Relaxed structures: GaAl4As2Sb3

In GaAl4As2Sb3, every Sb atom was replaced by P or Bi. Each began in the structure of GaAl4As2Sb3, and the atoms and the lattice relaxed within its symmetry.

GaAl4As2Sb3 (I-4m2), relaxed in TM (VASP):
{"group": "I-4m2", "cell": {"a": 4.218, "c": 29.602}, "sites": [["Al", "4e", 0, 0, 0.0902], ["Al", "4e", 0, 0, 0.3034], ["As", "4f", 0, 0.5, 0.5453], ["Ga", "2b", 0, 0, 0.5], ["Sb", "2d", 0, 0.5, 0.75], ["Sb", "4f", 0, 0.5, 0.1434]]}

GaAl4As2Sb3 (I-4m2), relaxed in TPSS (VASP):
{"group": "I-4m2", "cell": {"a": 4.263, "c": 29.917}, "sites": [["Al", "4e", 0, 0, 0.0907], ["Al", "4e", 0, 0, 0.3032], ["As", "4f", 0, 0.5, 0.5457], ["Ga", "2b", 0, 0, 0.5], ["Sb", "2d", 0, 0.5, 0.75], ["Sb", "4f", 0, 0.5, 0.1437]]}

GaAl4As2P3 (I-4m2), relaxed in r2SCAN (VASP):
{"group": "I-4m2", "cell": {"a": 3.929, "c": 27.693}, "sites": [["Al", "4e", 0, 0, 0.104], ["Al", "4e", 0, 0, 0.2986], ["As", "4f", 0, 0.5, 0.5521], ["Ga", "2b", 0, 0, 0.5], ["P", "2d", 0, 0.5, 0.75], ["P", "4f", 0, 0.5, 0.1527]]}

GaAl4As2P3 (I-4m2), relaxed in PBEsol (VASP):
{"group": "I-4m2", "cell": {"a": 3.93, "c": 27.668}, "sites": [["Al", "4e", 0, 0, 0.1042], ["Al", "4e", 0, 0, 0.2986], ["As", "4f", 0, 0.5, 0.552], ["Ga", "2b", 0, 0, 0.5], ["P", "2d", 0, 0.5, 0.75], ["P", "4f", 0, 0.5, 0.1528]]}

GaAl4As2P3 (I-4m2), relaxed in TM (VASP):
{"group": "I-4m2", "cell": {"a": 3.917, "c": 27.554}, "sites": [["Al", "4e", 0, 0, 0.1043], ["Al", "4e", 0, 0, 0.2985], ["As", "4f", 0, 0.5, 0.5522], ["Ga", "2b", 0, 0, 0.5], ["P", "2d", 0, 0.5, 0.75], ["P", "4f", 0, 0.5, 0.1529]]}

GaAl4As2P3 (I-4m2), relaxed in TPSS (VASP):
{"group": "I-4m2", "cell": {"a": 3.948, "c": 27.82}, "sites": [["Al", "4e", 0, 0, 0.1044], ["Al", "4e", 0, 0, 0.2985], ["As", "4f", 0, 0.5, 0.5523], ["Ga", "2b", 0, 0, 0.5], ["P", "2d", 0, 0.5, 0.75], ["P", "4f", 0, 0.5, 0.153]]}

GaAl4As2Bi3 (I-4m2), relaxed in r2SCAN (VASP):
{"group": "I-4m2", "cell": {"a": 4.309, "c": 30.292}, "sites": [["Al", "4e", 0, 0, 0.0875], ["Al", "4e", 0, 0, 0.3043], ["As", "4f", 0, 0.5, 0.5441], ["Bi", "2d", 0, 0.5, 0.75], ["Bi", "4f", 0, 0.5, 0.1416], ["Ga", "2b", 0, 0, 0.5]]}

GaAl4As2Bi3 (I-4m2), relaxed in PBEsol (VASP):
{"group": "I-4m2", "cell": {"a": 4.31, "c": 30.212}, "sites": [["Al", "4e", 0, 0, 0.0872], ["Al", "4e", 0, 0, 0.3044], ["As", "4f", 0, 0.5, 0.5438], ["Bi", "2d", 0, 0.5, 0.75], ["Bi", "4f", 0, 0.5, 0.1414], ["Ga", "2b", 0, 0, 0.5]]}

GaAl4As2Bi3 (I-4m2), relaxed in TM (VASP):
{"group": "I-4m2", "cell": {"a": 4.291, "c": 30.092}, "sites": [["Al", "4e", 0, 0, 0.0868], ["Al", "4e", 0, 0, 0.3046], ["As", "4f", 0, 0.5, 0.5436], ["Bi", "2d", 0, 0.5, 0.75], ["Bi", "4f", 0, 0.5, 0.1411], ["Ga", "2b", 0, 0, 0.5]]}

GaAl4As2Bi3 (I-4m2), relaxed in TPSS (VASP):
{"group": "I-4m2", "cell": {"a": 4.349, "c": 30.524}, "sites": [["Al", "4e", 0, 0, 0.0871], ["Al", "4e", 0, 0, 0.3045], ["As", "4f", 0, 0.5, 0.5439], ["Bi", "2d", 0, 0.5, 0.75], ["Bi", "4f", 0, 0.5, 0.1413], ["Ga", "2b", 0, 0, 0.5]]}

GaAl4As2Bi3 (I-4m2), held on the lattice of GaAl4As2Sb3, relaxed in r2SCAN (VASP):
{"group": "I-4m2", "cell": {"a": 4.239, "c": 29.791}, "sites": [["Al", "4e", 0, 0, 0.0873], ["Al", "4e", 0, 0, 0.3044], ["As", "4f", 0, 0.5, 0.544], ["Bi", "2d", 0, 0.5, 0.75], ["Bi", "4f", 0, 0.5, 0.1415], ["Ga", "2b", 0, 0, 0.5]]}

GaAl4As2Bi3 (I-4m2), held on the lattice of GaAl4As2Sb3, relaxed in PBEsol (VASP):
{"group": "I-4m2", "cell": {"a": 4.235, "c": 29.7}, "sites": [["Al", "4e", 0, 0, 0.0871], ["Al", "4e", 0, 0, 0.3044], ["As", "4f", 0, 0.5, 0.5437], ["Bi", "2d", 0, 0.5, 0.75], ["Bi", "4f", 0, 0.5, 0.1414], ["Ga", "2b", 0, 0, 0.5]]}

GaAl4As2Bi3 (I-4m2), held on the lattice of GaAl4As2Sb3, relaxed in TM (VASP):
{"group": "I-4m2", "cell": {"a": 4.218, "c": 29.605}, "sites": [["Al", "4e", 0, 0, 0.0866], ["Al", "4e", 0, 0, 0.3046], ["As", "4f", 0, 0.5, 0.5436], ["Bi", "2d", 0, 0.5, 0.75], ["Bi", "4f", 0, 0.5, 0.1411], ["Ga", "2b", 0, 0, 0.5]]}

GaAl4As2Bi3 (I-4m2), held on the lattice of GaAl4As2Sb3, relaxed in TPSS (VASP):
{"group": "I-4m2", "cell": {"a": 4.263, "c": 29.917}, "sites": [["Al", "4e", 0, 0, 0.0868], ["Al", "4e", 0, 0, 0.3045], ["As", "4f", 0, 0.5, 0.5438], ["Bi", "2d", 0, 0.5, 0.75], ["Bi", "4f", 0, 0.5, 0.1412], ["Ga", "2b", 0, 0, 0.5]]}
